Orthorhombic PtAuAg2Zn4 from first principles

This crystal was built from CoAuCu2Zn4 (Pmmm; itself made from NiCuZn2 by substitution) by replacing Co by Pt, then replacing Cu by Ag.

Method
We optimised the atoms and lattice with plane-wave PBEsol in GPAW, keeping the symmetry. For comparison we relaxed it with the machine-learned potential PET-OMat-S.

Computing times, on virtual CPUs of a shared server
Method | k-points | One run
PBEsol (GPAW) | 11×7×7 | 4.8 min on 8 CPUs
r2SCAN (Quantum ESPRESSO) | 11×7×7 | not given
PET-OMat-S | n/a | under 1 s on 1 CPU
One run is the wall time to compute the 8-atom cell from scratch, at fixed geometry with those k-points, plus any analysis of its bands, orbitals and charges, which differs between methods.

The density of states is a broadened average over interpolated bands, and can be 20% or more from the value at the Fermi level itself.

Structure
Orthorhombic, Pmmm (No. 47), with a = 3.491 Å, b = 5.838 Å, c = 5.865 Å
Pt 1c (0, 0, 1/2)
Ag 1a (0, 0, 0), 1e (0, 1/2, 0)
Zn 4v (1/2, 0.242, 0.257)
Au 1g (0, 1/2, 1/2)

Properties
Property | Method and value
Formation energy (eV/atom) | PBEsol gives −0.222, PET-OMat-S gives −0.217
Volume per atom (Å³) | PBEsol gives 14.94, PET-OMat-S gives 15.82
Bulk modulus (GPa) | PET-OMat-S gives 106
Density of states at E_F (states/eV per atom) | PBEsol gives 0.29

It has no band gap in PBEsol.

Stability
At 0 K, PET-OMat-S finds a vibration that is very soft or unstable.